Monoclinic Al4N3F3 from first principles

The starting structure is that of Al2O3 (R-3c), with O replaced by equal parts of N and F in one ordered arrangement.

We optimised the atoms and lattice with plane-wave PBEsol in Quantum ESPRESSO, keeping the symmetry. We then ran the hybrid PBE0@PBE (GPAW) on the result. For comparison we relaxed it with the machine-learned potential PET-MAD-S 1.6+D3(BJ).

Computing times, on virtual CPUs of a shared server
Method | k-points | One run
PBEsol (Quantum ESPRESSO) | 7×7×6 | 2.1 min on 2 CPUs
PBE0@PBE (GPAW) | 4×4×3 | not given
PET-MAD-S 1.6+D3(BJ) | n/a | under 1 s on 1 CPU
One run is the wall time to compute the 10-atom cell from scratch, at fixed geometry with those k-points, plus any analysis of its bands, orbitals and charges, which differs between methods.

In PBEsol, the valence edge lies off the points of symmetry and was only roughly located, which at times puts the hole mass 10% or more off.

data_Al4N3F3
_symmetry_space_group_name_H-M 'C2'
_symmetry_Int_Tables_number 5
_cell_length_a 9.39
_cell_length_b 4.603
_cell_length_c 5.215
_cell_angle_alpha 90
_cell_angle_beta 120.21
_cell_angle_gamma 90
loop_
_atom_site_label
_atom_site_fract_x
_atom_site_fract_y
_atom_site_fract_z
N1 0 0.014 0
N2 0.1379 0.422 0.4903
F1 0.2042 0.5525 0.057
F2 0 0.935 0.5
Al1 0.1493 0.7823 0.3344
Al2 0.0732 0.2688 0.7861

At 0 K, PBEsol finds no imaginary vibration at the zone centre, though PET-MAD-S 1.6+D3(BJ) finds a vibration that is very soft or unstable.

Band gap (eV): PBEsol gives 2.95, PBE0@PBE gives 5.15
Formation energy (eV/atom): PBEsol gives −1.994, PET-MAD-S 1.6+D3(BJ) gives −2.220
Volume per atom (Å³): PBEsol gives 9.74, PET-MAD-S 1.6+D3(BJ) gives 9.59
Bulk modulus (GPa): PBEsol gives 162, PET-MAD-S 1.6+D3(BJ) gives 147
Harmonic-mean electron mass (m_e): PBEsol gives 0.354
Harmonic-mean hole mass (m_e): PBEsol gives 1.85

In PBEsol the gap is indirect; the valence edge is mainly N p; the conduction edge is mainly Al s and N s.